TiIr2 (Pnma)

TiIr2 was built from TiIr2 (Cmmm; itself a constructed crystal) by relaxing it anew from a structure of space group Pnma.

r2SCAN: meta-GGA DFT (our DFT code), gave the structure
HSE06: hybrid DFT (our DFT code), relaxed for itself
PBEsol: plane-wave DFT (our DFT code), relaxed for itself

Computing times, on virtual CPUs of a shared Intel Xeon server
Method | k-points | One run
r2SCAN (our DFT code) | 6×9×4 | 2.5 min on 1 CPU
PBEsol (our DFT code) | 6×9×4 | 2 min on 1 CPU
r2SCAN+D3(BJ)-ATM (our DFT code) | 6×9×4 | 1.7 min on 1 CPU
OFR2 (VASP) | 6×9×4 | not given
HSE06 (our DFT code) | 6×9×4 | 2 min on 8 CPUs
HSEsol (our DFT code) | 6×9×4 | 90 s on 8 CPUs
One run is the wall time to compute the 12-atom cell from scratch, at fixed geometry with those k-points, plus any analysis of its bands, orbitals and charges, which differs between methods.

HSE06 tends to make a metal's bands too wide and its moments too large, so a GGA is often nearer to measurement. The density of states is a broadened average over interpolated bands, and can be 20% or more from the value at the Fermi level itself.

data_TiIr2
_symmetry_space_group_name_H-M 'Pnma'
_symmetry_Int_Tables_number 62
_cell_length_a 5.421
_cell_length_b 3.886
_cell_length_c 8.279
_cell_angle_alpha 90
_cell_angle_beta 90
_cell_angle_gamma 90
loop_
_atom_site_label
_atom_site_fract_x
_atom_site_fract_y
_atom_site_fract_z
Ti1 0.1436 0.25 0.9
Ir1 0.1097 0.25 0.2478
Ir2 0.1362 0.25 0.5773

Property | Method and value
Formation energy (eV/atom) | r2SCAN gives −0.808, HSE06 gives −0.881, PBEsol gives −0.743
Volume per atom (Å³) | r2SCAN gives 14.53, HSE06 gives 14.36, PBEsol gives 14.32
Bulk modulus (GPa) | r2SCAN gives 284, HSE06 gives 297, PBEsol gives 289
Density of states within 0.4 eV of E_F (states/eV per atom) | r2SCAN gives 0.60, HSE06 gives 0.44, PBEsol gives 0.64
Shear modulus (GPa) | r2SCAN gives 147, HSE06 gives 156, PBEsol gives 153
Debye temperature from elasticity (K) | r2SCAN gives 406, HSE06 gives 417, PBEsol gives 413

It has no band gap in r2SCAN, and the states at the Fermi level are mainly Ir d and Ti d. It has none in HSE06 or HSEsol either.

At 0 K, PBEsol finds no imaginary vibration at the zone centre. In r2SCAN another structure, of space group Cmmm, lies 48 meV/atom lower.